Relaxed structures: MoIr3

In MoIr3, one Mo atom in 6 was replaced by Ag or Pb. All runs used one cell of 24 atoms, in which the atoms and the lattice relaxed.

Ag substituting for Mo in MoIr3 (P63/mmc), 1 in 6, relaxed in r2SCAN (VASP):
{"group": "R32", "cell": {"a": 9.546, "c": 13.263}, "sites": [["Ag", "3a", 0, 0, 0], ["Ir", "9d", 0, 0.5015, 0], ["Ir", "9e", 0, 0.8327, 0.5], ["Ir", "18f", 0.0002, 0.8309, 0.1702], ["Ir", "18f", 0.0041, 0.5023, 0.3326], ["Mo", "6c", 0, 0, 0.3313], ["Mo", "9e", 0, 0.3341, 0.5]]}

Ag substituting for Mo in MoIr3 (P63/mmc), 1 in 6, relaxed in PBEsol (GPAW):
{"group": "R32", "cell": {"a": 9.485, "c": 13.178}, "sites": [["Ag", "3b", 0, 0, 0.5], ["Ir", "9d", 0, 0.8325, 0], ["Ir", "9e", 0, 0.5014, 0.5], ["Ir", "18f", 0.0002, 0.8311, 0.6699], ["Ir", "18f", 0.0039, 0.5022, 0.8327], ["Mo", "6c", 0, 0, 0.1683], ["Mo", "9d", 0, 0.334, 0]]}

Pb substituting for Mo in MoIr3 (P63/mmc), 1 in 6, relaxed in r2SCAN (VASP):
{"group": "R32", "cell": {"a": 9.592, "c": 13.319}, "sites": [["Ir", "9d", 0, 0.8336, 0], ["Ir", "9e", 0, 0.5014, 0.5], ["Ir", "18f", 0.0006, 0.829, 0.6703], ["Ir", "18f", 0.0083, 0.5029, 0.8325], ["Mo", "6c", 0, 0, 0.1684], ["Mo", "9d", 0, 0.3333, 0], ["Pb", "3b", 0, 0, 0.5]]}

Pb substituting for Mo in MoIr3 (P63/mmc), 1 in 6, relaxed in PBEsol (GPAW):
{"group": "R32", "cell": {"a": 9.53, "c": 13.237}, "sites": [["Ir", "9d", 0, 0.5012, 0], ["Ir", "9e", 0, 0.8335, 0.5], ["Ir", "18f", 0.0006, 0.829, 0.1702], ["Ir", "18f", 0.008, 0.503, 0.3326], ["Mo", "6c", 0, 0, 0.3318], ["Mo", "9e", 0, 0.3334, 0.5], ["Pb", "3a", 0, 0, 0]]}
